Crystal record: CsInS2 (I-4m2)

CsInS2 was modelled from CsInTe2 (I-4m2) by replacing Te by S.

We optimised the atoms and lattice with plane-wave HSE06 in VASP, keeping the symmetry. For comparison we relaxed it with r2SCAN (VASP).

Computing times, on virtual CPUs of a shared Intel Xeon server
Method | k-points | One run
HSE06 (VASP) | 4×4×4 | not given
r2SCAN (VASP) | 7×7×7 | not given
MS2 (GPAW) | 7×7×7 | 9.2 min on 2 CPUs
DD-r2SCANH (VASP) | 4×4×4 | not given
One run is the wall time to compute the 4-atom cell from scratch, at fixed geometry with those k-points, plus any analysis of its bands, orbitals and charges, which differs between methods. One run of DD-r2SCANH (VASP) leaves out the run for its permittivity. Semilocal runs correct the energies, forces and stresses of HSE06 (VASP) for a coarse k-mesh, and a single run's time leaves them out.

The formation energy's elemental references include the S8 molecule. A mobility here is the drift mobility that phonons alone allow, with no impurities, defects or alloy disorder; a Hall mobility can be 0.6 to 2 times that. It is from the Boltzmann equation at its own method's geometry, with bands fitted to a separate HSE06 run and spin–orbit coupling added. The phonons and couplings are PBEsol's, as the program for them takes no meta-GGA. The phonons are adjusted to match the speeds of sound and zone-centre vibrations of that method, and PBEsol's permittivity is lowered by a rule tuned to measured ones. In tests with r2SCAN the mobility was 0.7 to 1.2 times the highest measured one for the purest crystals (Si, Ge, GaAs and InP). Across 33 crystals this ratio was typically 1.3, as it was with PBEsol, and between 0.8 and 5 in four cases out of five. A change of under about 10% can be numerical. The HSE06 k-mesh is coarse, which can put its gap about 0.05 eV off.

The crystal is tetragonal, I-4m2 (No. 119), with a = 3.991 Å, c = 14.901 Å. Its sites are In 2c (0, 1/2, 1/4); S 4e (0, 0, 0.3501); Cs 2a (0, 0, 0).

At 0 K, HSE06 finds no imaginary vibration at the zone centre.

Property | Method and value
Band gap (eV) | HSE06 gives 2.78, r2SCAN gives 2.16
Formation energy (eV/atom) | HSE06 gives −1.012, r2SCAN gives −1.142
Volume per atom (Å³) | HSE06 gives 29.67, r2SCAN gives 29.64
Electron mobility at 300 K (mean over directions), in cm²/(V s) | r2SCAN gives 108

In HSE06 the gap is nearly direct; the conduction edge is mainly In s and S s. LDA in the program GPAW disagrees on the volume per atom, giving 27.33 Å³.